Relaxed structures: Ba5In4S7Te4

In Ba5In4S7Te4, one In atom in 8 (next to 2 S) was replaced by Ga or Tl. All runs used one cell of 40 atoms, in which the atoms and the lattice relaxed.

Ga substituting for In (next to 2 S) in Ba5In4S7Te4 (Imm2), 1 in 8, relaxed in HSE06:
40
Lattice="4.3857 -0.013 -7.3974 4.3857 0.0129 7.3974 -2.1927 -19.7255 -3.733" pbc="T T T"
Te 2.193 -16.229 -8.557
S 4.396 -13.454 -6.597
S 0.001 -17.673 -5.076
S 4.385 -17.673 -5.076
Ba 2.193 -15.251 -4.885
Ba 4.386 -7.294 -4.802
Te 4.387 -3.539 -4.805
In 4.395 -11.916 -4.719
Te 2.193 -10.261 -4.256
In 2.194 -2.138 -3.794
S -0.006 -13.7 -3.02
S 4.392 -13.7 -3.02
S 6.579 -6.256 -2.827
S 2.193 -6.361 -2.745
S 2.193 -2.08 -1.333
S 6.578 -2.073 -1.326
Te 2.192 -16.225 -1.167
Ba 2.193 -12.444 -1.201
Ba 6.579 -12.442 -1.173
Ba -0.006 -4.502 -1.123
Ba 4.391 -4.502 -1.123
In 6.579 -7.81 -0.947
Ga 2.193 -7.67 -0.92
Te 0.132 -9.343 -0.549
Te 4.254 -9.343 -0.549
In -0.001 -17.615 -0.141
In 4.386 -17.613 -0.141
Ba 4.385 -0.007 -0.045
S 2.193 -6.093 0.704
S 4.376 -13.441 0.8
S 6.579 -6.031 0.764
S 2.19 -0.014 2.313
S 6.581 -0.011 2.311
Ba 2.193 -15.24 2.511
Ba 4.386 -7.28 2.595
Te 4.385 -3.524 2.592
In 4.377 -11.904 2.679
Te 2.193 -10.246 3.248
In 2.192 -2.127 3.611
Ba 4.386 0.004 7.348

Ga substituting for In (next to 2 S) in Ba5In4S7Te4 (Imm2), 1 in 8, relaxed in PBEsol:
40
Lattice="4.3461 -0.0123 -7.2661 4.346 0.0122 7.266 -2.1728 -19.3466 -3.6656" pbc="T T T"
Te 2.174 -15.841 -8.439
S 4.354 -13.237 -6.502
S 0.002 -17.323 -4.942
S 4.345 -17.323 -4.941
Ba 2.173 -14.955 -4.8
Te 4.347 -3.538 -4.764
Ba 4.345 -7.179 -4.724
In 4.357 -11.681 -4.638
Te 2.173 -10.019 -4.131
In 2.174 -2.131 -3.732
S -0.014 -13.47 -2.937
S 4.36 -13.47 -2.937
S 6.519 -6.102 -2.81
S 2.173 -6.211 -2.728
S 2.174 -2.053 -1.273
S 6.519 -2.046 -1.263
Te 2.173 -15.847 -1.184
Ba 2.173 -12.194 -1.177
Ba 6.519 -12.162 -1.14
Ba -0.005 -4.417 -1.117
Ba 4.351 -4.417 -1.117
In 6.519 -7.67 -0.941
Ga 2.173 -7.523 -0.906
Te 0.136 -9.213 -0.513
Te 4.21 -9.213 -0.513
In -0.003 -17.238 -0.136
In 4.35 -17.235 -0.136
Ba 4.345 -0.008 -0.047
S 2.173 -5.941 0.712
S 4.339 -13.225 0.763
S 6.519 -5.881 0.766
S 6.524 -0.007 2.248
S 2.168 -0.011 2.251
Ba 2.173 -14.947 2.464
Ba 4.347 -7.166 2.541
Te 4.345 -3.522 2.501
In 4.335 -11.67 2.628
Te 2.173 -9.997 3.227
In 2.172 -2.121 3.544
Ba 4.347 0.002 7.212

Ga substituting for In (next to 2 S) in Ba5In4S7Te4 (Imm2), 1 in 8, relaxed in r2SCAN:
40
Lattice="4.3998 -0.0129 -7.3931 4.3998 0.0129 7.3931 -2.1999 -19.7314 -3.7306" pbc="T T T"
Te 2.2 -16.232 -8.559
S 4.411 -13.477 -6.602
S 0.001 -17.675 -5.055
S 4.399 -17.675 -5.055
Ba 2.2 -15.257 -4.873
Ba 4.4 -7.317 -4.792
Te 4.401 -3.541 -4.811
In 4.412 -11.93 -4.726
Te 2.2 -10.265 -4.31
In 2.201 -2.147 -3.782
S -0.01 -13.696 -3.006
S 4.409 -13.696 -3.006
S 2.2 -6.349 -2.75
S 6.6 -6.241 -2.834
S 2.2 -2.085 -1.314
S 6.599 -2.078 -1.307
Te 2.199 -16.232 -1.176
Ba 2.2 -12.427 -1.195
Ba 6.6 -12.409 -1.158
Ba -0.006 -4.502 -1.114
Ba 4.405 -4.501 -1.114
In 6.6 -7.805 -0.956
Ga 2.2 -7.66 -0.931
Te 0.135 -9.345 -0.594
Te 4.265 -9.345 -0.594
In -0.002 -17.612 -0.13
In 4.401 -17.61 -0.131
Ba 4.399 -0.007 -0.024
S 2.2 -6.107 0.709
S 4.389 -13.464 0.791
S 6.6 -6.04 0.772
S 2.196 -0.014 2.33
S 6.604 -0.011 2.328
Ba 2.2 -15.248 2.52
Ba 4.4 -7.304 2.601
Te 4.399 -3.525 2.582
In 4.388 -11.918 2.667
Te 2.2 -10.245 3.208
In 2.199 -2.136 3.62
Ba 4.4 0.004 7.363

Tl substituting for In (next to 2 S) in Ba5In4S7Te4 (Imm2), 1 in 8, relaxed in HSE06:
40
Lattice="4.3979 -0.001 -7.4365 4.3979 0.0005 7.4365 -2.198 -19.7631 -3.7202" pbc="T T T"
Te 2.2 -16.262 -8.56
S 4.4 -13.479 -6.568
S 0 -17.703 -5.074
S 4.399 -17.704 -5.074
Ba 2.199 -15.282 -4.873
Ba 4.404 -7.235 -4.885
Te 4.397 -3.497 -4.845
In 4.399 -11.943 -4.682
Te 2.2 -10.283 -4.166
In 2.199 -2.11 -3.818
S 0.004 -13.745 -2.998
S 4.395 -13.745 -2.998
S 6.597 -6.301 -2.855
S 2.2 -6.237 -2.89
S 0.002 -19.759 -1.402
S 4.398 -19.759 -1.402
S 2.199 -2.055 -1.355
S 6.597 -2.059 -1.358
Ba 6.598 -12.533 -1.154
Ba 0.002 -4.481 -1.159
Ba 4.396 -4.481 -1.159
Te 2.199 -16.257 -1.121
Ba 2.2 -12.518 -1.148
Tl 2.199 -7.858 -0.996
In 6.597 -7.831 -0.969
Te -0.033 -9.514 -0.407
Te 4.431 -9.514 -0.406
In 0.001 -17.648 -0.101
In 4.397 -17.648 -0.101
Ba 4.398 -0.002 -0.048
S 2.199 -5.975 0.727
S 6.597 -6.021 0.708
S 4.398 -13.479 0.868
Ba 2.199 -15.281 2.563
Ba 4.393 -7.234 2.552
Te 4.399 -3.497 2.592
In 4.399 -11.943 2.754
Te 2.2 -10.283 3.269
In 2.2 -2.111 3.615
Ba 4.398 0 7.39

Tl substituting for In (next to 2 S) in Ba5In4S7Te4 (Imm2), 1 in 8, relaxed in PBEsol:
40
Lattice="4.3564 0.0003 -7.3038 4.3563 -0.0005 7.3038 -2.1778 -19.3808 -3.6508" pbc="T T T"
Te 2.178 -15.881 -8.454
S 4.36 -13.255 -6.481
S 0 -17.348 -4.945
S 4.357 -17.348 -4.945
Ba 2.178 -14.984 -4.797
Ba 4.362 -7.124 -4.792
Te 4.355 -3.5 -4.799
In 4.359 -11.702 -4.606
Te 2.179 -10.029 -4.06
In 2.178 -2.107 -3.748
S 0.006 -13.511 -2.924
S 4.351 -13.512 -2.924
S 2.178 -6.066 -2.868
S 6.535 -6.144 -2.824
S 2.178 -2.025 -1.288
S 6.535 -2.029 -1.293
Te 2.179 -15.875 -1.148
Ba 6.535 -12.262 -1.136
Ba 2.179 -12.241 -1.131
Ba 0.001 -4.395 -1.141
Ba 4.355 -4.395 -1.141
Tl 2.178 -7.713 -0.985
In 6.535 -7.693 -0.949
Te -0.034 -9.389 -0.348
Te 4.391 -9.39 -0.347
In 0.002 -17.271 -0.102
In 4.355 -17.272 -0.103
Ba 4.357 0.002 -0.053
S 6.535 -5.873 0.723
S 2.178 -5.822 0.745
S 4.354 -13.255 0.823
S 2.18 0.001 2.253
S 6.533 0 2.254
Ba 2.179 -14.985 2.508
Ba 4.351 -7.124 2.512
Te 4.357 -3.501 2.505
In 4.354 -11.703 2.697
Te 2.179 -10.03 3.258
In 2.179 -2.108 3.55
Ba 2.178 -19.379 3.602

Tl substituting for In (next to 2 S) in Ba5In4S7Te4 (Imm2), 1 in 8, relaxed in r2SCAN:
40
Lattice="4.4112 0.0016 -7.4387 4.4112 -0.0015 7.4387 -2.2059 -19.7616 -3.7151" pbc="T T T"
Te 2.205 -16.259 -8.568
S 4.411 -13.491 -6.572
S 0 -17.698 -5.056
S 4.411 -17.698 -5.056
Ba 2.205 -15.282 -4.863
Ba 4.417 -7.254 -4.881
Te 4.41 -3.496 -4.856
In 4.41 -11.946 -4.687
Te 2.205 -10.273 -4.188
In 2.205 -2.116 -3.809
S 0.005 -13.737 -2.987
S 4.406 -13.737 -2.987
S 6.617 -6.287 -2.863
S 2.206 -6.211 -2.904
S 0.001 -19.759 -1.381
S 4.41 -19.759 -1.381
S 2.205 -2.056 -1.34
S 6.617 -2.061 -1.343
Ba 0.002 -4.479 -1.152
Ba 4.409 -4.479 -1.152
Te 2.205 -16.255 -1.126
Ba 2.205 -12.494 -1.135
Ba 6.617 -12.514 -1.145
Tl 2.206 -7.855 -1.011
In 6.617 -7.827 -0.978
Te -0.038 -9.526 -0.429
Te 4.45 -9.526 -0.43
In 0.001 -17.64 -0.087
In 4.41 -17.64 -0.087
Ba 4.411 0 -0.03
S 2.206 -5.978 0.736
S 6.617 -6.028 0.715
S 4.411 -13.493 0.867
Ba 2.205 -15.283 2.576
Ba 4.406 -7.256 2.558
Te 4.412 -3.498 2.583
In 4.412 -11.947 2.752
Te 2.205 -10.277 3.241
In 2.206 -2.119 3.626
Ba 4.411 -0.001 7.411
